Relaxed structures: Nb2AlC

In Nb2AlC, one Al atom in 8 was replaced by Si, Zn or In. All runs used one cell of 32 atoms, in which the atoms and the lattice relaxed.

Si substituting for Al in Nb2AlC (P63/mmc), 1 in 8, relaxed in PBEsol (Quantum ESPRESSO):
{"group": "P-6m2", "cell": {"a": 6.186, "c": 13.713}, "sites": [["Al", "1e", "2/3", "1/3", 0], ["Al", "3j", 0.167, 0.3341, 0], ["Al", "3k", 0.5034, 0.0068, 0.5], ["C", "2h", "1/3", "2/3", 0.2526], ["C", "6n", 0.3322, 0.1661, 0.2513], ["Nb", "2g", 0, 0, 0.162], ["Nb", "2i", "2/3", "1/3", 0.3393], ["Nb", "6n", 0.0008, 0.5004, 0.1626], ["Nb", "6n", 0.1654, 0.3308, 0.3422], ["Si", "1b", 0, 0, 0.5]]}

Zn substituting for Al in Nb2AlC (P63/mmc), 1 in 8, relaxed in PBEsol (Quantum ESPRESSO):
{"group": "P-6m2", "cell": {"a": 6.178, "c": 13.833}, "sites": [["Al", "1e", "2/3", "1/3", 0], ["Al", "3j", 0.1665, 0.333, 0], ["Al", "3k", 0.0013, 0.5007, 0.5], ["C", "2h", "1/3", "2/3", 0.2509], ["C", "6n", 0.3333, 0.1666, 0.2504], ["Nb", "2g", 0, 0, 0.1612], ["Nb", "2i", "2/3", "1/3", 0.3391], ["Nb", "6n", 0.0001, 0.5, 0.1612], ["Nb", "6n", 0.1664, 0.3329, 0.3391], ["Zn", "1b", 0, 0, 0.5]]}

In substituting for Al in Nb2AlC (P63/mmc), 1 in 8, relaxed in PBEsol (Quantum ESPRESSO):
{"group": "P-6m2", "cell": {"a": 6.194, "c": 13.911}, "sites": [["Al", "1e", "2/3", "1/3", 0], ["Al", "3j", 0.1665, 0.3329, 0], ["Al", "3k", 0.0034, 0.5017, 0.5], ["C", "2h", "1/3", "2/3", 0.2477], ["C", "6n", 0.3338, 0.1669, 0.2485], ["In", "1b", 0, 0, 0.5], ["Nb", "2g", 0, 0, 0.16], ["Nb", "2i", "2/3", "1/3", 0.3378], ["Nb", "6n", 0.1676, 0.3352, 0.3358], ["Nb", "6n", 0.5003, 0.0006, 0.1599]]}
